Computed properties of NbMoAg2Al4 (P-4m2)

NbMoAg2Al4 was built from NbMoCu2Al4 (P-4m2; itself made from NbMoAl6 by substitution) by replacing Cu by Ag.

r2SCAN: meta-GGA DFT (our DFT code), gave the structure
HSE06: hybrid DFT (our DFT code), relaxed for itself
PBEsol: plane-wave DFT (our DFT code), relaxed for itself

Computing times, on virtual CPUs of a shared AMD EPYC server
Method | k-points | One run
r2SCAN (our DFT code) | 10×10×4 | 80 s on 1 CPU
PBEsol (our DFT code) | 10×10×4 | 48 s on 1 CPU
MS-PBEl (VASP) | 10×10×4 | not given
r2SCAN+SOC (our DFT code) | 10×10×4 | 2.4 min on 1 CPU
HSE06 (our DFT code) | 8×8×3 | 98 s on 2 CPUs
HSE12s (our DFT code) | 8×8×3 | 2.2 min on 2 CPUs
One run is the wall time to compute the 8-atom cell from scratch, at fixed geometry with those k-points, plus any analysis of its bands, orbitals and charges, which differs between methods.

The resistivity is only the part that phonons cause in a perfect, ordered crystal, by the Boltzmann equation with harmonic phonons and no thermal expansion. In tests, half of 74 compounds measured 1.1 to 2 times r2SCAN's value, or 1.2 to 2.1 times PBEsol's, in part from their defects. A quarter measured more, carbides often several times as much, and a few about a third less than was computed. The mean over directions is the inverse of the mean conductivity, and is near a polycrystal's value. HSE06 tends to make a metal's bands too wide and its moments too large, so a GGA is often nearer to measurement.

Property | Method and value
Formation energy (eV/atom) | r2SCAN gives −0.060, HSE06 gives −0.065, PBEsol gives −0.080
Volume per atom (Å³) | r2SCAN gives 16.00, HSE06 gives 16.01, PBEsol gives 15.78
Resistivity from phonons at 300 K (mean over directions), in μΩ cm | r2SCAN gives 52.9, PBEsol gives 49.2
Bulk modulus (GPa) | PBEsol gives 140

It has no band gap in r2SCAN, and the states at the Fermi level are mainly Mo d and Nb d. It has none in HSE06 or HSE12s either.

At 0 K, r2SCAN finds no imaginary vibration in a supercell of 256 atoms.

data_NbMoAg2Al4
_symmetry_space_group_name_H-M 'P-4m2'
_symmetry_Int_Tables_number 115
_cell_length_a 3.75
_cell_length_b 3.75
_cell_length_c 9.104
_cell_angle_alpha 90
_cell_angle_beta 90
_cell_angle_gamma 90
loop_
_atom_site_label
_atom_site_fract_x
_atom_site_fract_y
_atom_site_fract_z
Al1 0.5 0.5 0
Al2 0 0 0.5
Al3 0 0.5 0.2455
Ag1 0.5 0 0.2467
Nb1 0.5 0.5 0.5
Mo1 0 0 0